Sn3InO (Pm-3m)

Sn3InO was modelled from Ti3InO (Pm-3m) by replacing Ti by Sn.

How was it computed?
Our DFT code relaxed the cell in r2SCAN, with our DFT code's soft PAW datasets, plane waves to 500 eV, Gaussian smearing of 0.1 eV. A copy was also relaxed with the hybrid HSE06 (our DFT code), PBEsol (our DFT code) and the machine-learned potential SevenNet-l3i5.

Computing times, on virtual CPUs of a shared AMD EPYC server
Method | k-points | One run
r2SCAN (our DFT code) | 8×8×8 | 30 s on 1 CPU
r2SCAN (VASP) | 8×8×8 | not given
PBEsol (our DFT code) | 8×8×8 | 18 s on 1 CPU
r2SCAN (our DFT code, second run) | 8×8×8 | 24 s on 1 CPU
HSE06 (our DFT code) | 7×7×7 | 46 s on 4 CPUs
SevenNet-l3i5 | n/a | under 1 s on 1 CPU
One run is the wall time to compute the 5-atom cell from scratch, at fixed geometry with those k-points, plus any analysis of its bands, orbitals and charges, which differs between methods.

HSE06 tends to make a metal's bands too wide and its moments too large, so a GGA is often nearer to measurement. The density of states is a broadened average over interpolated bands, and can be 20% or more from the value at the Fermi level itself.

Where are the atoms?
{"space_group": "Pm-3m (No. 221)", "abc_angstrom": [4.867, 4.867, 4.867], "angles": [90, 90, 90], "sites": [["O", "1b", 0.5, 0.5, 0.5], ["Sn", "3c", 0, 0.5, 0.5], ["In", "1a", 0, 0, 0]]}

What is known of its stability?
At 0 K, r2SCAN finds it unstable, with imaginary vibration at the zone centre (down to 211i cm⁻¹).

What does the calculation predict?
Formation energy (eV/atom): r2SCAN gives −0.153, HSE06 gives −0.121, PBEsol gives −0.305, SevenNet-l3i5 gives −0.209
Volume per atom (Å³): r2SCAN gives 23.06, HSE06 gives 22.94, PBEsol gives 22.56, SevenNet-l3i5 gives 23.25
Bulk modulus (GPa): HSE06 gives 63, PBEsol gives 64
Density of states at E_F (states/eV per atom): r2SCAN gives 0.39, HSE06 gives 0.38, PBEsol gives 0.39
Highest phonon at Γ (cm⁻¹): r2SCAN gives 79, HSE06 gives 91, PBEsol gives 91, SevenNet-l3i5 gives 81

It has no band gap in r2SCAN. It has none in HSE06 either.